Relaxed structures: AuPbBi

The crystal structure of AuPbBi was changed from P3m1 to F-43m or Fddd. The composition was held, and the atoms and the lattice relaxed within each structure's symmetry.

AuPbBi (F-43m), relaxed in PBEsol (VASP):
{"group": "F-43m", "cell": {"a": 6.936}, "sites": [["Au", "4a", 0, 0, 0], ["Bi", "4d", 0.25, 0.25, 0.75], ["Pb", "4c", 0.25, 0.25, 0.25]]}

AuPbBi (Fddd), relaxed in PBEsol (VASP):
{"group": "Fddd", "origin": 2, "cell": {"a": 5.971, "b": 9.698, "c": 21.139}, "sites": [["Au", "16g", 0.125, 0.125, 0.5088], ["Bi", "16f", 0.125, 0.3049, 0.625], ["Pb", "16g", 0.125, 0.125, 0.0458]]}
